Relaxed structures: SnSi6Ge7

One point defect at a time was put into SnSi6Ge7: Si vacancy (site 4 of 6); Ge vacancy (site 4 of 7). The perfect cell has 42 atoms. Its lattice was held, and the atoms relaxed.

SnSi6Ge7 (Cm), relaxed in r2SCAN:
{"group": "Cm", "cell": {"a": 17.343, "b": 3.975, "c": 9.739, "beta": 112.03}, "sites": [["Ge", "2a", 0.0042, 0, 0.2535], ["Ge", "2a", 0.0606, 0.5, 0.9531], ["Ge", "2a", 0.1401, 0, 0.6834], ["Ge", "2a", 0.2157, 0.5, 0.412], ["Ge", "2a", 0.2964, 0, 0.1008], ["Ge", "2a", 0.3556, 0.5, 0.8173], ["Ge", "2a", 0.4274, 0, 0.5301], ["Si", "2a", 0.0678, 0.5, 0.7118], ["Si", "2a", 0.1441, 0, 0.4386], ["Si", "2a", 0.285, 0, 0.8493], ["Si", "2a", 0.3595, 0.5, 0.5727], ["Si", "2a", 0.4336, 0, 0.2859], ["Si", "2a", 0.4956, 0.5, 0.9987], ["Sn", "2a", 0.2142, 0.5, 0.1429]]}

SnSi6Ge7 (Cm), relaxed in PBEsol:
{"group": "Cm", "cell": {"a": 17.315, "b": 3.972, "c": 9.725, "beta": 112.02}, "sites": [["Ge", "2a", 0.0045, 0, 0.2538], ["Ge", "2a", 0.0603, 0.5, 0.953], ["Ge", "2a", 0.1399, 0, 0.6836], ["Ge", "2a", 0.2159, 0.5, 0.4125], ["Ge", "2a", 0.2965, 0, 0.1005], ["Ge", "2a", 0.3556, 0.5, 0.8172], ["Ge", "2a", 0.4273, 0, 0.5296], ["Si", "2a", 0.0677, 0.5, 0.7117], ["Si", "2a", 0.1442, 0, 0.439], ["Si", "2a", 0.2848, 0, 0.8486], ["Si", "2a", 0.3599, 0.5, 0.5728], ["Si", "2a", 0.4338, 0, 0.2858], ["Si", "2a", 0.4955, 0.5, 0.999], ["Sn", "2a", 0.2141, 0.5, 0.1429]]}

A neutral Si vacancy (site 4 of 6) in SnSi6Ge7 (Cm), 42-atom cell, relaxed in r2SCAN:
41
Lattice="-3.6524 0 9.0285 -8.6716 -5.963 0.0011 8.6716 -5.963 -0.0011" pbc="T T T"
Si -8.615 -5.971 0.01
Si 0.057 -3.967 0.009
Si 0.152 -7.951 0.209
Ge -1.294 -1.988 0.33
Ge -1.207 -9.926 0.471
Ge -1.207 -5.975 0.471
Si -5.488 -7.951 1.389
Si 3.215 -5.961 1.371
Si -5.456 -3.977 1.372
Ge -6.84 -5.958 1.657
Ge 1.831 -3.98 1.656
Ge 1.954 -7.951 1.973
Si -2.249 -1.988 2.557
Si -2.162 -9.912 2.665
Si -2.162 -5.989 2.665
Ge -3.563 -7.951 2.896
Ge 5.122 -5.93 2.863
Ge -3.55 -4.009 2.864
Si -7.813 -5.919 3.871
Si 0.859 -4.019 3.869
Ge -0.466 -1.988 4.205
Ge -0.374 -9.817 4.284
Ge -0.374 -6.084 4.284
Ge 2.562 -7.951 4.85
Si 4.066 -5.992 5.017
Si -4.605 -3.946 5.018
Si -4.526 -7.951 5.127
Ge -5.887 -5.968 5.302
Ge 2.784 -3.97 5.301
Si -1.482 -9.953 6.426
Si -1.482 -5.948 6.426
Si -1.475 -1.988 6.421
Ge 5.809 -5.993 6.723
Ge -2.862 -3.945 6.724
Ge -2.784 -7.951 6.853
Sn 1.803 -7.951 7.472
Sn -6.817 -5.966 7.75
Sn 1.855 -3.973 7.749
Ge -8.448 -7.951 8.126
Ge 0.219 -5.973 8.101
Ge -8.452 -3.966 8.103

A neutral Si vacancy (site 4 of 6) in SnSi6Ge7 (Cm), 42-atom cell, relaxed in PBEsol:
41
Lattice="-3.6458 0 9.0161 -8.6574 -5.958 0.0005 8.6574 -5.958 -0.0005" pbc="T T T"
Si -8.591 -5.964 0.005
Si 0.067 -3.966 0.004
Si 0.159 -7.944 0.191
Ge -1.282 -1.986 0.342
Ge -1.2 -9.918 0.472
Ge -1.2 -5.97 0.472
Si -5.472 -7.944 1.394
Si 3.199 -5.978 1.383
Si -5.459 -3.952 1.383
Ge -6.822 -5.948 1.657
Ge 1.835 -3.982 1.656
Ge 1.885 -7.944 2.009
Si -2.242 -1.986 2.562
Si -2.133 -9.9 2.678
Si -2.133 -5.988 2.678
Ge -3.541 -7.944 2.886
Ge 5.115 -5.926 2.87
Ge -3.542 -4.004 2.871
Si -7.804 -5.908 3.865
Si 0.853 -4.022 3.864
Ge -0.463 -1.986 4.205
Ge -0.308 -9.745 4.279
Ge -0.308 -6.143 4.279
Ge 2.447 -7.944 4.812
Si 4.028 -6.013 5.012
Si -4.629 -3.916 5.012
Si -4.509 -7.944 5.11
Ge -5.871 -5.964 5.283
Ge 2.786 -3.966 5.282
Si -1.477 -9.94 6.397
Si -1.477 -5.948 6.397
Si -1.48 -1.986 6.41
Ge 5.789 -5.986 6.7
Ge -2.868 -3.944 6.701
Ge -2.779 -7.944 6.834
Sn 1.831 -7.944 7.464
Sn -6.799 -5.951 7.733
Sn 1.859 -3.979 7.732
Ge -8.443 -7.944 8.117
Ge 0.203 -5.98 8.099
Ge -8.454 -3.95 8.1

A neutral Ge vacancy (site 4 of 7) in SnSi6Ge7 (Cm), 42-atom cell, relaxed in r2SCAN:
41
Lattice="-3.6524 0 9.0285 -8.6716 -5.963 0.0011 8.6716 -5.963 -0.0011" pbc="T T T"
Si -8.633 -5.973 0.027
Si 0.039 -3.965 0.026
Si 0.01 -7.951 0.122
Ge -1.355 -1.988 0.105
Ge -1.278 -9.962 0.47
Ge -1.278 -5.939 0.47
Si -5.521 -7.951 1.37
Si 3.14 -6.023 1.378
Si -5.532 -3.916 1.38
Ge -6.857 -5.956 1.652
Ge 1.814 -3.982 1.651
Ge 1.777 -7.951 1.855
Si -2.281 -1.988 2.442
Si -2.281 -9.95 2.661
Si -2.281 -5.951 2.661
Ge -3.637 -7.951 2.924
Ge 5.032 -5.995 2.905
Ge -3.64 -3.943 2.906
Si -7.806 -5.933 3.882
Si 0.866 -4.006 3.881
Si 0.84 -7.951 4.107
Ge -0.476 -1.988 4.154
Ge -0.51 -9.932 4.314
Ge -0.51 -5.969 4.314
Si -4.625 -7.951 5.15
Si 4.177 -5.901 5.179
Si -4.494 -4.037 5.181
Ge -5.923 -5.952 5.385
Ge 2.749 -3.987 5.384
Sn 2.778 -7.951 6.018
Si -1.453 -1.988 6.427
Si -1.423 -9.859 6.549
Si -1.423 -6.042 6.549
Ge -2.716 -11.87 6.816
Ge -2.871 -7.951 6.811
Ge -2.716 -4.031 6.816
Sn -6.929 -5.744 7.804
Sn 1.743 -4.194 7.803
Ge -8.406 -7.951 8.118
Ge 0.314 -9.408 8.167
Ge 0.314 -6.493 8.167

A neutral Ge vacancy (site 4 of 7) in SnSi6Ge7 (Cm), 42-atom cell, relaxed in PBEsol:
41
Lattice="-3.6458 0 9.0161 -8.6574 -5.958 0.0005 8.6574 -5.958 -0.0005" pbc="T T T"
Si -8.632 -5.976 0.022
Si 0.025 -3.954 0.022
Si 0.021 -7.944 0.124
Ge -1.395 -1.986 0.09
Ge -1.275 -9.951 0.47
Ge -1.275 -5.937 0.47
Si -5.514 -7.944 1.37
Si 3.144 -6.014 1.356
Si -5.513 -3.916 1.357
Ge -6.851 -5.951 1.642
Ge 1.807 -3.979 1.642
Ge 1.788 -7.944 1.853
Si -2.282 -1.986 2.433
Si -2.279 -9.945 2.662
Si -2.279 -5.943 2.662
Ge -3.628 -7.944 2.918
Ge 5.016 -5.993 2.906
Ge -3.641 -3.937 2.906
Si -7.796 -5.926 3.872
Si 0.862 -4.004 3.871
Si 0.852 -7.944 4.107
Ge -0.478 -1.986 4.14
Ge -0.507 -9.923 4.312
Ge -0.507 -5.965 4.312
Si -4.611 -7.944 5.143
Si 4.153 -5.91 5.179
Si -4.504 -4.02 5.179
Ge -5.914 -5.948 5.377
Ge 2.744 -3.982 5.376
Sn 2.736 -7.944 6.075
Si -1.46 -1.986 6.409
Si -1.402 -9.854 6.552
Si -1.402 -6.034 6.552
Ge -2.715 -11.859 6.804
Ge -2.853 -7.944 6.804
Ge -2.715 -4.029 6.804
Sn -6.922 -5.747 7.794
Sn 1.735 -4.183 7.794
Ge 0.366 -9.378 8.144
Ge -8.402 -7.944 8.104
Ge 0.366 -6.51 8.144
